Tetragonal WSe3 from first principles

This crystal was derived from WO3 (P-421m) by replacing O by Se.

The geometry is from LDA (VASP, 520 eV cutoff) under symmetry constraints.

Computing times, on virtual CPUs of a shared server
Method | k-points | One run
LDA (VASP) | 3×3×7 | 6.2 min on 2 CPUs
One run is the wall time to compute the 16-atom cell from scratch, at fixed geometry with those k-points, plus any analysis of its bands, orbitals and charges, which differs between methods.

An atom moved by 1.7 Å as the cell relaxed, so its bonds may not be those that it was built with. The cell's proportions changed by 47% as it relaxed.

The crystal is tetragonal (P4/mbm). Its primitive cell in fractional coordinates:
a, b, c = 11.427, 11.427, 3.951 Å; α, β, γ = 90°, 90°, 90°
Se 0.8521 0.6479 0.5
Se 0.3521 0.8521 0.5
Se 0.1479 0.3521 0.5
Se 0.6479 0.1479 0.5
Se 0.2959 0.5718 0
Se 0.2041 0.0718 0
Se 0.5718 0.7041 0
Se 0.7041 0.4282 0
Se 0.4282 0.2959 0
Se 0.0718 0.7959 0
Se 0.9282 0.2041 0
Se 0.7959 0.9282 0
W 0.7669 0.7331 0
W 0.2331 0.2669 0
W 0.7331 0.2331 0
W 0.2669 0.7669 0

W has 4 Se at 2.25 to 2.41 Å.

Method | Formation energy (eV/atom) | Volume per atom (Å³) | Highest TO phonon at Γ (cm⁻¹)
LDA | 0.169 | 32.24 | 337

It has no band gap in LDA. The machine-learned potential PET-MAD-S 1.6 has no result, as it relaxes the crystal to another structure.

At 0 K, LDA finds a vibration that is very soft or unstable. In LDA it is unstable against its elements.